Relaxed structures: AsSeCl

In AsSeCl, a fraction x of the Se atoms was replaced by S. Every composition used one cell of 9 atoms with 3 of these sites, and the atoms and the lattice relaxed.

AsSeCl (P3m1), relaxed in rVV10 (our DFT code):
{"group": "P3m1", "cell": {"a": 3.785, "c": 5.96}, "sites": [["As", "1a", 0, 0, 0.0047], ["Cl", "1c", "2/3", "1/3", 0.7159], ["Se", "1b", "1/3", "2/3", 0.2511]]}

AsSeCl (P3m1), relaxed in LDA (VASP):
{"group": "P3m1", "cell": {"a": 3.666, "c": 5.812}, "sites": [["As", "1a", 0, 0, 0.9982], ["Cl", "1c", "2/3", "1/3", 0.2821], ["Se", "1b", "1/3", "2/3", 0.748]]}

AsSeCl (P3m1), relaxed in HSE06+D3(BJ) (our DFT code):
{"group": "P3m1", "cell": {"a": 3.665, "c": 5.911}, "sites": [["As", "1a", 0, 0, 0.0031], ["Cl", "1c", "2/3", "1/3", 0.7222], ["Se", "1b", "1/3", "2/3", 0.2464]]}

AsSeCl (P3m1), relaxed in PBEsol+D3 (SIESTA):
{"group": "P3m1", "cell": {"a": 3.695, "c": 5.757}, "sites": [["As", "1a", 0, 0, 0.9994], ["Cl", "1c", "2/3", "1/3", 0.2878], ["Se", "1b", "1/3", "2/3", 0.7411]]}

As3Se2SCl3 (R3), relaxed in LDA (VASP):
{"group": "R3", "cell": {"a": 6.287, "c": 17.429}, "sites": [["As", "9b", 0.0039, 0.6667, 0.0015], ["Cl", "9b", 0.0015, 0.3381, 0.2396], ["S", "3a", 0, 0, 0.4097], ["Se", "3a", 0, 0, 0.0861], ["Se", "3a", 0, 0, 0.7525]]}

As3Se2SCl3 (R3), relaxed in r2SCAN+D3(BJ) (VASP):
{"group": "R3", "cell": {"a": 6.345, "c": 18.098}, "sites": [["As", "9b", 0, 0.6708, 0.998], ["Cl", "9b", 0.0044, 0.3348, 0.4246], ["S", "3a", 0, 0, 0.9262], ["Se", "3a", 0, 0, 0.2504], ["Se", "3a", 0, 0, 0.5839]]}

As3Se2SCl3 (R3), relaxed in HSE06+D3(BJ) (our DFT code):
{"group": "R3", "cell": {"a": 6.289, "c": 17.731}, "sites": [["As", "9b", 0.0001, 0.6707, 0.9981], ["Cl", "9b", 0.0047, 0.335, 0.4255], ["S", "3a", 0, 0, 0.9253], ["Se", "3a", 0, 0, 0.2493], ["Se", "3a", 0, 0, 0.5829]]}

As3Se2SCl3 (R3), relaxed in PBEsol+D3 (SIESTA):
{"group": "R3", "cell": {"a": 6.336, "c": 17.248}, "sites": [["As", "9b", 0.0004, 0.6713, 0.9988], ["Cl", "9b", 0.0057, 0.336, 0.4291], ["S", "3a", 0, 0, 0.921], ["Se", "3a", 0, 0, 0.2449], ["Se", "3a", 0, 0, 0.5787]]}

As3SeS2Cl3 (R3), relaxed in r2SCAN+D3(BJ) (VASP):
{"group": "R3", "cell": {"a": 6.285, "c": 18.034}, "sites": [["As", "9b", 0, 0.6628, 0.3305], ["Cl", "9b", 0.0016, 0.3305, 0.4244], ["S", "3a", 0, 0, 0.591], ["S", "3a", 0, 0, 0.9241], ["Se", "3a", 0, 0, 0.2485]]}

As3SeS2Cl3 (R3), relaxed in HSE06+D3(BJ) (our DFT code):
{"group": "R3", "cell": {"a": 6.234, "c": 17.694}, "sites": [["As", "9b", 0.0037, 0.6703, 0.6639], ["Cl", "9b", 0.0018, 0.3304, 0.4253], ["S", "3a", 0, 0, 0.5902], ["S", "3a", 0, 0, 0.9232], ["Se", "3a", 0, 0, 0.2475]]}

AsSCl (P3m1), relaxed in rVV10 (our DFT code):
{"group": "P3m1", "cell": {"a": 3.674, "c": 5.916}, "sites": [["As", "1a", 0, 0, 0.0125], ["Cl", "1c", "2/3", "1/3", 0.7188], ["S", "1b", "1/3", "2/3", 0.2404]]}

AsSCl (P3m1), relaxed in LDA (VASP):
{"group": "P3m1", "cell": {"a": 3.564, "c": 5.756}, "sites": [["As", "1a", 0, 0, 0.0101], ["Cl", "1c", "2/3", "1/3", 0.7192], ["S", "1b", "1/3", "2/3", 0.2423]]}

AsSCl (P3m1), relaxed in r2SCAN+D3(BJ) (VASP):
{"group": "P3m1", "cell": {"a": 3.596, "c": 5.971}, "sites": [["As", "1a", 0, 0, 0.0113], ["Cl", "1c", "2/3", "1/3", 0.7264], ["S", "1b", "1/3", "2/3", 0.234]]}

AsSCl (P3m1), relaxed in HSE06+D3(BJ) (our DFT code):
{"group": "P3m1", "cell": {"a": 3.569, "c": 5.869}, "sites": [["As", "1a", 0, 0, 0.9889], ["Cl", "1c", "2/3", "1/3", 0.2755], ["S", "1b", "1/3", "2/3", 0.764]]}

AsSCl (P3m1), relaxed in PBEsol+D3 (SIESTA):
{"group": "P3m1", "cell": {"a": 3.589, "c": 5.681}, "sites": [["As", "1a", 0, 0, 0.0095], ["Cl", "1c", "2/3", "1/3", 0.7117], ["S", "1b", "1/3", "2/3", 0.2505]]}
